Cs4Sc4Bi4SeS (Cmmm)

Cs4Sc4Bi4SeS was built from Cs2Sc2Bi2Se (I4/mmm) by replacing 50% of the Se by S in an ordered pattern.

Structure relaxed by r2SCAN in our DFT code. Also run on that structure: the hybrid HSE06 (our DFT code). Relaxed separately: PBEsol (our DFT code) and the machine-learned potential PET-OMat-S.

Computing times, on virtual CPUs of a shared AMD EPYC server
Method | k-points | One run
r2SCAN (our DFT code) | 5×5×5 | 77 s on 2 CPUs
r2SCAN (VASP) | 5×5×5 | not given
PBEsol (our DFT code) | 5×5×5 | 92 s on 1 CPU
v2-sregTM (VASP) | 5×5×5 | not given
r2SCAN+SOC (our DFT code) | 5×5×5 | 77 s on 6 CPUs
HSE06 (our DFT code) | 5×5×5 | 55 s on 12 CPUs
HISS (our DFT code) | 5×5×5 | 66 s on 12 CPUs
PET-OMat-S | n/a | under 1 s on 1 CPU
One run is the wall time to compute the 14-atom cell from scratch, at fixed geometry with those k-points, plus any analysis of its bands, orbitals and charges, which differs between methods.

The formation energy's elemental references include the S8 molecule. HSE06 tends to make a metal's bands too wide and its moments too large, so a GGA is often nearer to measurement. The density of states is a broadened average over interpolated bands, and can be 20% or more from the value at the Fermi level itself. The k-mesh alone can make changes of about 3% in the density of states, so its trend here is hardly resolved.

The crystal is orthorhombic, Cmmm (No. 65), with a = 7.176 Å, b = 19.789 Å, c = 7.176 Å. Its sites are Sc 8o (0.246, 0, 0.246); S 2a (0, 0, 0); Se 2c (0, 1/2, 1/2); Cs 4i (0, 0.1787, 0), 4j (0, 0.3198, 1/2); Bi 4i (0, 0.4012, 0), 4j (0, 0.0987, 1/2).

Property | r2SCAN | HSE06 | PBEsol | PET-OMat-S
Formation energy (eV/atom) | −1.115 | n/a | −0.964 | −0.905
Volume per atom (Å³) | 36.39 | n/a | 34.86 | 37.20
Bulk modulus (GPa) | n/a | n/a | 23 | 16
Density of states within 0.4 eV of E_F (states/eV per atom) | 0.27 | 0.22 | 0.32 | n/a
Shear modulus (GPa) | n/a | n/a | 15 | 11
Debye temperature from elasticity (K) | n/a | n/a | 163 | 145

It has no band gap in r2SCAN, and the states at the Fermi level are mainly Bi p. It has none in HSE06 or HISS either.

At 0 K, PBEsol finds no imaginary vibration at the zone centre.